Relaxed structures from a DFT study of Y on Ge's site in GeSi (F-43m)

They can include metastable forms and reference structures, such as a clean host or a free molecule. Learned potentials proposed many of the starting structures, and made any amorphous part.

A periodic cell (Ge26Si27Y, charge -1), relaxed in r2SCAN:
54
Lattice="-8.3202 0 8.3202 0 8.3202 8.3202 -8.3202 8.3202 0" pbc="T T T"
Ge -2.697 0.135 2.703
Ge -5.531 2.821 2.758
Ge -8.259 5.502 2.809
Si -4.136 4.227 4.128
Si -6.908 6.995 4.131
Si -9.647 9.796 4.143
Ge -5.456 0.016 5.464
Ge -2.76 2.822 5.519
Ge -11.066 5.557 5.535
Ge -5.541 5.573 5.533
Ge -8.311 8.353 5.528
Ge -8.316 2.72 5.604
Si -6.913 4.173 6.921
Si -9.691 6.961 6.92
Si -4.136 6.994 6.896
Si -6.901 9.746 6.902
Si -12.475 9.752 6.902
Si -9.635 12.522 6.868
Ge -2.78 5.521 8.228
Ge -13.847 5.611 8.242
Ge -11.05 2.808 8.261
Ge -8.299 5.566 8.305
Ge -11.087 8.356 8.288
Ge -5.526 8.351 8.309
Ge -13.892 11.063 8.327
Ge -8.3 11.115 8.294
Y -8.747 15.842 8.801
Si -15.396 9.665 9.573
Si -6.889 12.525 9.642
Si -9.703 4.2 9.7
Si -12.494 6.994 9.684
Si -6.912 6.961 9.696
Si -9.685 9.723 9.686
Si -4.146 9.792 9.653
Si -12.472 12.467 9.689
Si -10.584 14.405 10.562
Ge -8.262 2.814 11.048
Ge -13.893 8.419 11.036
Ge -11.074 5.624 11.064
Ge -5.518 5.563 11.071
Ge -8.287 8.354 11.088
Ge -11.077 11.079 11.087
Si -15.244 12.522 12.437
Si -12.373 15.275 12.385
Si -9.694 6.993 12.485
Si -12.473 9.712 12.471
Si -6.901 9.746 12.481
Si -9.679 12.435 12.516
Ge -8.246 5.604 13.823
Ge -13.841 11.144 13.833
Ge -11.039 8.42 13.89
Si -12.451 12.518 15.247
Si -15.204 15.378 15.177
Si -9.576 9.636 15.416

A periodic cell (Ge26Si27Y, charge +1), relaxed in r2SCAN:
54
Lattice="-8.3202 0 8.3202 0 8.3202 8.3202 -8.3202 8.3202 0" pbc="T T T"
Ge -2.757 0.394 2.746
Ge -5.578 2.922 2.752
Ge -8.362 5.542 2.924
Si -4.149 4.265 4.15
Si -6.922 7.008 4.175
Si -9.629 9.875 4.231
Ge -5.28 0.081 5.289
Ge -8.278 2.639 5.644
Ge -2.749 2.927 5.578
Ge -11.024 5.498 5.58
Ge -5.564 5.579 5.563
Ge -8.324 8.364 5.562
Si -6.92 4.142 6.926
Si -9.684 6.952 6.941
Si -4.176 7.007 6.921
Si -12.411 9.748 6.894
Si -6.938 9.772 6.933
Si -9.659 12.616 6.992
Ge -11.017 2.783 8.267
Ge -8.304 5.537 8.307
Ge -13.828 5.624 8.283
Ge -11.069 8.348 8.309
Ge -5.569 8.363 8.317
Ge -13.964 10.95 8.282
Ge -8.327 11.143 8.331
Ge -2.927 5.536 8.366
Y -8.51 15.561 8.487
Si -15.447 9.536 9.558
Si -4.24 9.874 9.622
Si -9.706 4.192 9.707
Si -12.478 7.009 9.716
Si -6.936 6.951 9.687
Si -9.701 9.74 9.709
Si -12.583 12.328 9.671
Si -6.988 12.614 9.664
Si -10.429 14.882 10.432
Ge -8.268 2.783 11.016
Ge -5.573 5.497 11.024
Ge -11.072 5.615 11.075
Ge -8.301 8.346 11.076
Ge -13.908 8.405 11.057
Ge -11.104 11.083 11.112
Si -12.244 15.098 12.246
Si -6.889 9.745 12.422
Si -9.713 7.009 12.481
Si -12.484 9.695 12.487
Si -15.249 12.476 12.462
Si -9.665 12.338 12.584
Ge -8.276 5.623 13.829
Ge -11.055 8.405 13.912
Ge -13.855 11.116 13.853
Si -14.911 15.306 14.913
Si -12.468 12.477 15.25
Si -9.556 9.547 15.444

A periodic cell (Ge26Si27Y, atomic moments summing to 0.5 μB), relaxed in r2SCAN:
54
Lattice="-8.3202 0 8.3202 0 8.3202 8.3202 -8.3202 8.3202 0" pbc="T T T"
Ge -2.7 0.265 2.699
Ge -5.568 2.861 2.759
Ge -8.32 5.496 2.887
Si -4.159 4.235 4.143
Si -6.927 7.002 4.16
Si -9.643 9.839 4.189
Ge -5.369 0.039 5.373
Ge -8.332 8.357 5.55
Ge -8.295 2.662 5.64
Ge -2.769 2.864 5.551
Ge -11.058 5.539 5.555
Ge -5.569 5.566 5.551
Si -6.93 4.156 6.941
Si -9.706 6.961 6.935
Si -4.172 7.001 6.902
Si -12.464 9.745 6.903
Si -6.927 9.755 6.916
Si -9.659 12.557 6.929
Ge -11.046 2.796 8.267
Ge -2.866 5.521 8.279
Ge -13.86 5.61 8.279
Ge -8.314 5.564 8.31
Ge -11.098 8.352 8.303
Ge -5.554 8.357 8.315
Ge -13.938 11.005 8.321
Ge -8.33 11.116 8.31
Y -8.594 15.691 8.657
Si -15.42 9.609 9.598
Si -4.199 9.831 9.642
Si -9.71 4.197 9.703
Si -12.501 6.999 9.706
Si -6.933 6.962 9.695
Si -9.713 9.732 9.702
Si -12.545 12.409 9.68
Si -6.96 12.55 9.659
Si -10.499 14.652 10.471
Ge -8.266 2.809 11.044
Ge -11.089 5.61 11.074
Ge -5.543 5.553 11.055
Ge -13.907 8.416 11.059
Ge -8.31 8.351 11.081
Ge -11.097 11.102 11.104
Si -12.289 15.215 12.299
Si -15.253 12.517 12.45
Si -9.718 7.001 12.482
Si -12.485 9.721 12.482
Si -6.903 9.731 12.456
Si -9.674 12.372 12.587
Ge -8.284 5.612 13.832
Ge -13.864 11.14 13.849
Ge -11.06 8.417 13.9
Si -15.057 15.335 15.033
Si -12.468 12.506 15.252
Si -9.583 9.582 15.439

A periodic cell (Ge26Si27Y, atomic moments summing to 0.5 μB), relaxed in r2SCAN:
54
Lattice="-8.3202 0 8.3202 0 8.3202 8.3202 -8.3202 8.3202 0" pbc="T T T"
Ge -5.565 2.859 2.794
Ge -2.867 0.17 2.877
Ge -8.329 5.553 2.889
Si -4.179 4.253 4.183
Si -6.934 7.018 4.184
Si -9.696 9.804 4.199
Ge -5.516 0.188 5.522
Ge -8.373 2.761 5.639
Ge -2.789 2.862 5.569
Ge -11.104 5.583 5.58
Ge -5.581 5.6 5.584
Ge -8.344 8.371 5.574
Si -4.182 7.015 6.939
Si -6.941 9.76 6.949
Si -6.951 4.184 6.958
Si -9.717 6.976 6.961
Si -12.479 9.813 6.99
Si -9.711 12.552 6.977
Ge -11.034 2.751 8.316
Ge -2.883 5.55 8.332
Ge -8.332 5.576 8.343
Ge -11.104 8.372 8.334
Ge -8.336 11.132 8.342
Y -8.278 15.695 8.293
Ge -5.631 2.759 8.379
Ge -13.789 5.54 8.368
Ge -5.567 8.37 8.352
Si -15.408 9.602 9.58
Si -9.719 4.189 9.726
Si -12.492 7.019 9.747
Si -6.949 6.974 9.729
Si -9.73 9.763 9.737
Si -4.19 9.802 9.703
Si -12.555 12.466 9.728
Si -6.973 12.552 9.718
Si -10.145 15.013 10.143
Ge -8.307 2.749 11.04
Ge -11.095 5.598 11.101
Ge -5.566 5.582 11.118
Ge -13.911 8.428 11.087
Ge -8.327 8.371 11.11
Ge -11.119 11.137 11.13
Si -15.276 12.458 12.44
Si -9.741 7.019 12.497
Si -12.494 9.736 12.505
Si -6.985 9.812 12.487
Si -12.511 15.305 12.524
Si -9.718 12.471 12.561
Ge -8.359 5.54 13.794
Ge -11.08 8.424 13.922
Ge -13.872 11.134 13.879
Si -14.743 14.889 14.744
Si -12.434 12.457 15.285
Si -9.576 9.606 15.42

A periodic cell (Ge63Si64Y, charge -1), relaxed in r2SCAN:
128
Lattice="-11.0936 0 11.0936 0 11.0936 11.0936 -11.0936 11.0936 0" pbc="T T T"
Ge -2.752 0.101 2.753
Ge -5.551 2.774 2.776
Ge -8.321 5.55 2.771
Ge -11.034 8.273 2.821
Si -4.157 4.159 4.158
Si -6.929 6.934 4.158
Si -9.673 9.728 4.165
Si -12.441 12.521 4.165
Ge -5.547 5.543 5.548
Ge -13.855 8.323 5.546
Ge -11.091 11.092 5.548
Ge -5.547 11.086 5.548
Ge -8.324 8.309 5.553
Ge -13.867 13.868 5.551
Si -6.933 4.154 6.935
Si -9.706 6.91 6.94
Si -4.157 6.934 6.93
Si -12.475 9.702 6.939
Si -6.934 9.695 6.934
Si -15.26 12.472 6.925
Si -9.7 12.481 6.931
Si -12.477 15.255 6.933
Ge -8.328 5.525 8.332
Ge -2.769 5.55 8.32
Ge -11.088 8.312 8.32
Ge -5.554 8.308 8.323
Ge -19.366 11.092 8.275
Ge -13.869 11.093 8.316
Ge -8.319 11.088 8.319
Ge -16.635 13.863 8.32
Ge -11.093 13.864 8.319
Si -9.714 4.124 9.715
Si -12.474 6.923 9.707
Si -6.935 6.91 9.71
Si -15.252 9.704 9.707
Si -9.704 9.7 9.706
Si -4.166 9.729 9.669
Si -18.031 12.48 9.704
Si -12.481 12.475 9.705
Si -6.929 12.479 9.701
Si -15.255 15.254 9.703
Si -9.7 15.252 9.701
Si -12.438 18.03 9.674
Ge -2.807 8.289 11.023
Ge -16.636 5.544 11.091
Ge -11.092 5.532 11.095
Ge -13.865 8.314 11.091
Ge -8.317 8.312 11.089
Ge -16.645 11.091 11.091
Ge -11.093 11.089 11.094
Ge -5.545 11.092 11.092
Ge -19.458 13.809 11.115
Ge -13.87 13.864 11.089
Ge -8.318 13.864 11.093
Ge -16.664 16.605 11.102
Ge -11.092 16.634 11.092
Y -11.535 21.442 11.59
Si -20.889 12.402 12.438
Si -4.164 12.521 12.445
Si -9.677 18.03 12.442
Si -12.477 4.137 12.478
Si -15.251 6.929 12.482
Si -9.704 6.924 12.476
Si -18.04 9.711 12.479
Si -12.479 9.698 12.481
Si -6.937 9.703 12.476
Si -15.253 12.473 12.478
Si -9.703 12.475 12.482
Si -18.054 15.211 12.467
Si -12.478 15.24 12.479
Si -6.933 15.254 12.48
Si -15.261 18.01 12.469
Si -13.352 19.957 13.345
Ge -13.858 5.537 13.858
Ge -16.644 8.324 13.857
Ge -11.088 8.313 13.866
Ge -5.543 8.325 13.857
Ge -19.414 11.137 13.854
Ge -13.865 11.088 13.867
Ge -8.314 11.093 13.869
Ge -22.135 13.876 13.859
Ge -16.642 13.861 13.864
Ge -11.088 13.863 13.87
Ge -19.403 16.633 13.86
Ge -13.859 16.631 13.863
Si -15.245 15.242 15.248
Si -18.017 18.023 15.242
Si -15.206 20.81 15.209
Si -12.481 6.928 15.251
Si -15.253 9.699 15.253
Si -9.703 9.704 15.253
Si -18.014 12.471 15.258
Si -12.475 12.472 15.255
Si -6.923 12.471 15.263
Si -20.794 15.266 15.257
Si -9.702 15.251 15.258
Si -12.465 17.991 15.281
Ge -11.089 5.546 16.636
Ge -13.857 8.324 16.643
Ge -11.089 11.088 16.646
Ge -19.407 13.867 16.633
Ge -13.862 13.86 16.643
Ge -8.318 13.861 16.638
Ge -16.63 16.637 16.633
Ge -19.404 19.408 16.633
Ge -16.62 22.164 16.623
Ge -11.096 16.592 16.68
Si -12.48 9.71 18.04
Si -15.256 12.47 18.015
Si -9.704 12.478 18.034
Si -18.019 15.247 18.022
Si -20.793 18.015 18.011
Si -15.24 18.021 18.022
Si -18.002 20.793 18.005
Si -12.465 15.199 18.069
Ge -13.854 11.135 19.414
Ge -16.631 13.865 19.409
Ge -19.404 16.639 19.406
Ge -13.858 16.63 19.408
Ge -22.129 19.431 19.394
Ge -16.631 19.407 19.407
Ge -11.116 13.791 19.475
Si -15.254 15.262 20.798
Si -18.012 18.016 20.797
Si -20.762 20.865 20.754
Si -12.435 12.372 20.908
Ge -13.854 13.869 22.136
Ge -19.4 19.435 22.13

A periodic cell (Ge63Si64Y, charge +1), relaxed in r2SCAN:
128
Lattice="-11.0936 0 11.0936 0 11.0936 11.0936 -11.0936 11.0936 0" pbc="T T T"
Ge -5.524 5.513 0.012
Ge -5.578 2.799 2.788
Ge -2.776 5.535 2.774
Ge -8.329 5.587 2.78
Ge -2.908 0.142 2.907
Ge -11.106 8.288 2.859
Si -4.172 4.17 4.17
Si -6.938 6.958 4.173
Si -9.701 9.729 4.184
Si -12.467 12.524 4.204
Ge -8.325 2.803 5.532
Ge -0.013 5.515 5.523
Ge -2.776 8.32 5.542
Ge -5.555 0.019 5.554
Ge -2.789 2.799 5.576
Ge -11.101 5.512 5.589
Ge -5.556 5.559 5.554
Ge -13.879 8.318 5.573
Ge -8.337 8.319 5.568
Ge -11.112 11.091 5.566
Ge -5.557 11.082 5.556
Ge -8.331 13.858 5.551
Si -6.941 4.172 6.939
Si -4.175 6.958 6.936
Si -6.949 9.71 6.949
Si -15.258 12.483 6.949
Si -9.718 12.479 6.944
Si -9.718 6.923 6.95
Si -12.488 9.701 6.953
Si -12.487 15.271 6.957
Ge -8.2 0.144 8.199
Ge -5.534 2.803 8.323
Ge -8.338 5.532 8.337
Ge -2.782 5.588 8.326
Ge -16.636 8.318 8.331
Ge -11.104 8.31 8.334
Ge -5.57 8.318 8.336
Ge -13.874 11.094 8.329
Ge -8.337 11.094 8.335
Ge -11.109 13.864 8.329
Ge -5.554 13.859 8.329
Ge -8.327 16.62 8.326
Si -9.719 4.132 9.719
Si -12.486 6.92 9.719
Si -6.952 6.922 9.718
Si -15.252 9.704 9.716
Si -9.719 9.7 9.715
Si -4.187 9.73 9.7
Si -17.999 12.525 9.736
Si -12.489 12.478 9.718
Si -6.946 12.479 9.716
Si -9.716 15.242 9.713
Si -15.245 15.275 9.717
Si -12.464 18.043 9.736
Ge -11.104 5.527 11.102
Ge -5.589 5.513 11.099
Ge -19.348 8.297 11.094
Ge -13.87 8.313 11.1
Ge -8.337 8.311 11.101
Ge -2.859 8.289 11.103
Ge -16.64 11.092 11.094
Ge -11.102 11.09 11.099
Ge -5.57 11.091 11.111
Ge -19.471 13.818 11.128
Ge -13.877 13.867 11.097
Ge -8.331 13.864 11.107
Ge -11.104 16.626 11.102
Y -11.114 21.25 11.117
Si -20.892 12.346 12.411
Si -12.488 4.133 12.487
Si -15.254 6.926 12.485
Si -9.721 6.92 12.484
Si -18.023 9.73 12.505
Si -12.486 9.703 12.484
Si -6.957 9.701 12.486
Si -15.261 12.479 12.487
Si -9.72 12.478 12.487
Si -4.206 12.524 12.466
Si -18.064 15.216 12.487
Si -12.493 15.243 12.492
Si -6.96 15.271 12.486
Si -15.31 17.972 12.512
Si -9.737 18.044 12.463
Si -12.954 20.532 12.952
Ge -22.17 13.821 13.829
Ge -8.338 5.531 13.868
Ge -16.637 8.321 13.868
Ge -11.102 8.313 13.868
Ge -5.576 8.318 13.875
Ge -19.427 11.126 13.874
Ge -13.869 11.093 13.868
Ge -8.332 11.095 13.873
Ge -16.656 13.856 13.874
Ge -11.099 13.866 13.876
Ge -13.883 16.617 13.882
Si -9.718 9.703 15.25
Si -20.812 15.217 15.236
Si -9.719 15.275 15.244
Si -12.488 6.926 15.252
Si -15.257 9.712 15.256
Si -18.027 12.47 15.273
Si -12.49 12.48 15.259
Si -6.95 12.483 15.257
Si -15.272 15.234 15.27
Si -18.045 18.008 15.257
Si -12.514 17.972 15.311
Si -15.302 20.779 15.299
Ge -8.332 8.318 16.635
Ge -11.096 11.092 16.637
Ge -16.651 16.636 16.648
Ge -13.877 13.856 16.655
Si -12.506 9.731 18.021
Si -15.275 12.47 18.027
Si -9.737 12.525 17.997
Si -18.031 15.239 18.028
Si -20.791 17.973 17.991
Si -15.26 18.007 18.043
Si -17.999 20.781 17.997
Si -12.489 15.214 18.064
Ge -11.096 8.298 19.348
Ge -13.876 11.125 19.425
Ge -13.87 16.624 19.429
Ge -11.129 13.817 19.47
Si -20.377 20.574 20.375
Si -15.237 15.216 20.809
Si -17.992 17.972 20.789
Si -12.412 12.344 20.89
Ge -13.83 13.82 22.169

A periodic cell (Ge63Si64Y, atomic moments summing to 0.5 μB), relaxed in r2SCAN:
128
Lattice="-11.0936 0 11.0936 0 11.0936 11.0936 -11.0936 11.0936 0" pbc="T T T"
Ge -2.776 0.154 2.776
Ge -5.557 2.785 2.773
Ge -8.318 5.565 2.768
Ge -11.052 8.255 2.85
Si -4.154 4.163 4.153
Si -6.924 6.94 4.156
Si -9.676 9.726 4.172
Si -12.431 12.532 4.181
Ge -5.545 5.545 5.544
Ge -13.85 8.314 5.543
Ge -5.548 11.082 5.547
Ge -2.774 2.784 5.556
Ge -8.323 8.301 5.555
Ge -11.091 11.089 5.552
Si -6.928 4.152 6.927
Si -9.705 6.903 6.941
Si -4.157 6.94 6.923
Si -12.47 9.695 6.937
Si -6.935 9.695 6.933
Si -15.247 12.467 6.923
Si -9.697 12.478 6.928
Si -12.472 15.261 6.937
Ge -8.205 0.048 8.204
Ge -8.329 5.511 8.328
Ge -2.768 5.565 8.317
Ge -11.086 8.304 8.32
Ge -5.556 8.301 8.322
Ge -13.862 11.086 8.315
Ge -8.318 11.087 8.318
Ge -16.622 13.867 8.309
Ge -11.091 13.861 8.315
Si -9.714 4.113 9.714
Si -12.475 6.916 9.704
Si -6.941 6.903 9.705
Si -15.246 9.697 9.702
Si -9.702 9.697 9.702
Si -4.173 9.727 9.675
Si -18.008 12.488 9.703
Si -12.474 12.471 9.701
Si -6.929 12.478 9.697
Si -9.698 15.243 9.697
Si -15.241 15.251 9.697
Si -12.435 18.033 9.693
Ge -11.091 5.526 11.089
Ge -13.86 8.31 11.087
Ge -8.32 8.304 11.086
Ge -2.85 8.258 11.051
Ge -16.636 11.084 11.085
Ge -11.091 11.083 11.09
Ge -5.552 11.088 11.091
Ge -19.47 13.785 11.11
Ge -13.866 13.855 11.085
Ge -8.316 13.861 11.091
Ge -16.684 16.573 11.085
Ge -11.09 16.623 11.089
Y -11.4 21.312 11.409
Si -20.909 12.357 12.42
Si -4.182 12.531 12.431
Si -9.694 18.033 12.434
Si -12.475 4.133 12.474
Si -15.247 6.925 12.476
Si -9.705 6.916 12.474
Si -18.03 9.712 12.483
Si -12.477 9.696 12.476
Si -6.938 9.695 12.47
Si -15.251 12.468 12.475
Si -9.702 12.471 12.473
Si -18.066 15.187 12.469
Si -12.475 15.233 12.475
Si -6.938 15.261 12.472
Si -15.3 17.958 12.471
Si -13.23 20.148 13.229
Ge -5.544 8.314 13.85
Ge -19.418 11.127 13.85
Ge -22.134 13.86 13.84
Ge -13.855 5.537 13.853
Ge -16.634 8.321 13.854
Ge -11.088 8.31 13.859
Ge -13.864 11.085 13.863
Ge -8.315 11.086 13.861
Ge -16.643 13.848 13.864
Ge -11.086 13.855 13.865
Ge -19.404 16.625 13.854
Ge -13.863 16.616 13.863
Si -12.477 6.925 15.246
Si -9.703 9.697 15.245
Si -12.476 12.467 15.25
Si -6.923 12.467 15.246
Si -20.793 15.253 15.247
Si -9.698 15.25 15.24
Si -18.019 18.014 15.241
Si -15.206 20.798 15.205
Si -15.252 9.701 15.251
Si -18.02 12.462 15.258
Si -15.25 15.23 15.251
Si -12.472 17.956 15.302
Ge -11.089 5.539 16.629
Ge -13.855 8.321 16.633
Ge -11.086 11.084 16.635
Ge -13.864 13.847 16.643
Ge -19.407 13.864 16.63
Ge -8.309 13.867 16.622
Ge -16.631 16.632 16.631
Ge -19.407 19.403 16.628
Ge -16.609 22.173 16.609
Ge -11.085 16.572 16.685
Si -12.483 9.712 18.029
Si -15.259 12.462 18.02
Si -9.704 12.489 18.007
Si -18.019 15.244 18.019
Si -20.791 18.004 18.009
Si -15.242 18.014 18.019
Si -17.973 20.778 17.972
Si -12.469 15.185 18.067
Ge -11.045 8.341 19.387
Ge -13.85 11.126 19.418
Ge -16.631 13.864 19.407
Ge -19.406 16.633 19.406
Ge -13.855 16.624 19.404
Ge -16.628 19.403 19.406
Ge -11.111 13.783 19.471
Si -20.627 20.837 20.625
Si -15.247 15.252 20.794
Si -18.011 18.005 20.791
Si -12.42 12.351 20.911
Ge -13.841 13.857 22.133
Ge -19.388 19.435 22.138
Ge -16.63 16.632 22.181

A periodic cell (Ge26Si27Y, charge -1), relaxed in r2SCAN:
54
Lattice="-8.3202 0 8.3202 0 8.3202 8.3202 -8.3202 8.3202 0" pbc="T T T"
Y -7.968 8.691 0.931
Ge -2.776 5.559 2.785
Ge -5.482 8.261 2.84
Ge -0.101 2.814 2.859
Si -4.204 4.155 4.113
Si -7.001 6.9 4.111
Si -9.799 9.651 4.133
Ge -2.826 2.759 5.511
Ge -5.584 5.542 5.505
Ge -8.363 8.299 5.521
Ge -2.699 8.338 5.644
Ge -5.57 11.065 5.553
Ge -8.298 13.94 5.657
Si -6.996 4.15 6.86
Si -9.751 6.901 6.901
Si -4.172 6.91 6.903
Si -12.513 9.657 6.856
Si -6.971 9.686 6.921
Si -9.747 12.482 6.894
Ge -5.681 2.65 8.174
Ge -2.93 5.378 8.281
Ge -8.352 5.518 8.299
Ge -11.124 8.306 8.29
Ge -5.575 8.281 8.292
Ge -8.363 11.083 8.286
Si -9.889 15.14 9.538
Si -9.76 4.154 9.692
Si -12.494 6.905 9.684
Si -6.969 6.916 9.692
Si -9.726 9.688 9.685
Si -4.193 9.708 9.658
Si -12.654 12.312 9.681
Si -6.973 12.498 9.655
Si -14.449 10.556 10.541
Ge -2.83 8.255 11.013
Ge -5.596 11.088 11.037
Ge -8.425 13.864 11.001
Ge -5.603 5.497 11.069
Ge -8.351 8.297 11.089
Ge -11.13 11.05 11.067
Si -9.742 12.464 12.436
Si -12.538 15.232 12.432
Si -9.71 6.931 12.527
Si -6.964 9.716 12.456
Si -15.301 12.501 12.542
Si -12.441 9.671 12.55
Ge -5.599 8.273 13.825
Ge -8.404 11.058 13.834
Ge -11.143 13.841 13.817
Si -12.498 12.468 15.252
Si -9.551 9.637 15.385
Si -15.307 15.43 15.378
Ge -11.094 11.054 16.582
Ge -13.903 13.876 16.578

A periodic cell (Ge26Si27Y, charge +1), relaxed in r2SCAN:
54
Lattice="-8.3202 0 8.3202 0 8.3202 8.3202 -8.3202 8.3202 0" pbc="T T T"
Y -8.659 8.203 1.056
Si -4.141 4.173 4.044
Si -6.969 6.983 4.032
Si -9.646 9.646 4.016
Ge -2.752 2.739 5.378
Ge -5.571 5.551 5.394
Ge -8.322 8.305 5.497
Ge -8.271 2.705 5.638
Ge -13.978 8.35 5.732
Si -9.626 12.428 6.75
Si -4.258 7.026 6.765
Si -6.883 4.219 6.892
Si -9.694 6.935 6.911
Si -6.952 9.718 6.882
Si -12.396 9.759 6.89
Ge -2.692 5.663 7.889
Ge -5.262 3.044 8.237
Ge -8.294 5.553 8.294
Ge -11.069 8.33 8.294
Ge -5.584 8.321 8.276
Ge -8.343 11.086 8.28
Si -9.702 4.156 9.647
Si -12.472 6.93 9.645
Si -4.18 9.712 9.634
Si -14.94 9.989 9.588
Si -6.92 12.458 9.635
Si -6.936 6.948 9.699
Si -9.688 9.7 9.699
Si -12.256 12.703 9.882
Si -10.476 14.462 10.097
Ge -8.242 2.801 11.005
Ge -11.055 5.572 11.029
Ge -13.826 8.369 11.004
Ge -5.561 5.609 11.149
Ge -2.959 8.248 11.134
Ge -8.3 8.327 11.104
Ge -11.037 11.059 11.145
Ge -5.561 11.068 11.059
Ge -8.341 13.744 11.078
Si -9.698 6.938 12.47
Si -12.491 9.708 12.482
Si -6.909 9.703 12.507
Si -15.243 12.5 12.485
Si -9.663 12.408 12.591
Si -12.6 15.278 12.669
Ge -8.237 5.627 13.86
Ge -11.021 8.384 13.859
Ge -13.861 11.102 13.851
Ge -11.098 13.84 13.89
Si -12.477 12.463 15.272
Si -9.55 9.576 15.377
Si -15.439 15.379 15.493
Ge -11.052 11.045 16.576
Ge -13.888 13.882 16.579

A periodic cell (Ge63Si64Y, atomic moments summing to 0.5 μB), relaxed in r2SCAN:
128
Lattice="-11.0936 0 11.0936 0 11.0936 11.0936 -11.0936 11.0936 0" pbc="T T T"
Ge -2.74 0.206 2.747
Ge -5.559 2.796 2.771
Ge -8.323 5.578 2.766
Ge -11.07 8.257 2.866
Si -4.15 4.17 4.154
Si -6.924 6.946 4.158
Si -9.68 9.732 4.168
Si -12.417 12.554 4.194
Ge -5.54 5.548 5.544
Ge -2.765 2.797 5.562
Ge -13.838 8.295 5.555
Ge -8.323 8.304 5.554
Ge -11.088 11.091 5.554
Ge -5.545 11.089 5.551
Si -6.92 4.153 6.926
Si -9.7 6.908 6.941
Si -4.154 6.945 6.927
Si -12.468 9.699 6.937
Si -6.933 9.701 6.935
Si -15.241 12.465 6.911
Si -9.698 12.485 6.933
Si -12.469 15.275 6.948
Ge -8.194 0.052 8.199
Ge -8.319 5.514 8.325
Ge -2.761 5.579 8.328
Ge -11.082 8.306 8.32
Ge -5.551 8.305 8.325
Ge -13.858 11.088 8.312
Ge -8.316 11.091 8.321
Ge -16.612 13.864 8.303
Ge -11.089 13.865 8.319
Si -9.705 4.122 9.712
Si -12.469 6.922 9.706
Si -6.935 6.909 9.705
Si -15.242 9.701 9.7
Si -9.698 9.7 9.704
Si -4.166 9.731 9.682
Si -18.001 12.495 9.701
Si -12.471 12.475 9.703
Si -6.928 12.485 9.702
Si -9.697 15.249 9.702
Si -15.235 15.251 9.693
Si -12.43 18.05 9.709
Ge -16.63 5.542 11.087
Ge -11.084 5.528 11.09
Ge -19.395 8.348 11.051
Ge -13.857 8.313 11.088
Ge -8.314 8.306 11.087
Ge -2.849 8.266 11.069
Ge -16.634 11.084 11.084
Ge -11.086 11.085 11.091
Ge -5.549 11.091 11.092
Ge -19.469 13.785 11.107
Ge -13.861 13.856 11.088
Ge -8.315 13.864 11.095
Ge -16.679 16.564 11.079
Ge -11.088 16.626 11.093
Y -11.401 21.278 11.443
Si -20.929 12.365 12.399
Si -4.189 12.552 12.425
Si -9.708 18.05 12.439
Si -12.474 4.145 12.477
Si -15.248 6.934 12.476
Si -9.7 6.922 12.473
Si -18.032 9.723 12.486
Si -12.474 9.702 12.479
Si -6.929 9.698 12.473
Si -15.25 12.472 12.476
Si -9.696 12.473 12.477
Si -18.066 15.188 12.467
Si -12.472 15.236 12.479
Si -6.943 15.274 12.473
Si -15.304 17.946 12.466
Si -13.262 20.163 13.265
Ge -19.427 11.142 13.846
Ge -22.129 13.868 13.841
Ge -16.637 19.391 13.844
Ge -13.854 5.546 13.857
Ge -16.635 8.326 13.857
Ge -11.083 8.311 13.861
Ge -13.86 11.09 13.866
Ge -8.306 11.085 13.863
Ge -16.643 13.848 13.866
Ge -11.08 13.855 13.867
Ge -19.399 16.628 13.854
Ge -13.861 16.614 13.868
Si -15.135 20.764 15.145
Si -9.696 9.7 15.247
Si -6.905 12.462 15.246
Si -9.686 15.249 15.241
Si -20.786 15.259 15.245
Si -18.016 18.016 15.242
Si -12.472 6.933 15.251
Si -15.251 9.708 15.253
Si -18.022 12.466 15.259
Si -12.471 12.473 15.255
Si -15.247 15.23 15.254
Si -12.462 17.939 15.32
Ge -13.855 8.325 16.638
Ge -11.079 11.084 16.637
Ge -19.406 13.866 16.635
Ge -8.296 13.862 16.618
Ge -22.176 16.635 16.634
Ge -16.628 16.631 16.633
Ge -19.399 19.402 16.628
Ge -16.568 22.152 16.576
Ge -13.86 13.848 16.651
Ge -11.072 16.557 16.691
Si -12.484 9.723 18.033
Si -15.252 12.464 18.03
Si -9.696 12.493 18.006
Si -18.017 15.248 18.022
Si -20.786 18.013 18.012
Si -15.239 18.014 18.025
Si -17.953 20.782 17.959
Si -12.46 15.181 18.079
Ge -11.047 8.344 19.39
Ge -13.839 11.139 19.435
Ge -16.63 13.865 19.411
Ge -19.405 16.635 19.41
Ge -13.849 16.625 19.407
Ge -16.625 19.402 19.408
Ge -11.099 13.778 19.482
Si -20.626 20.847 20.62
Si -15.24 15.255 20.794
Si -18.012 18.014 20.794
Si -12.387 12.347 20.944
Ge -13.832 13.861 22.134
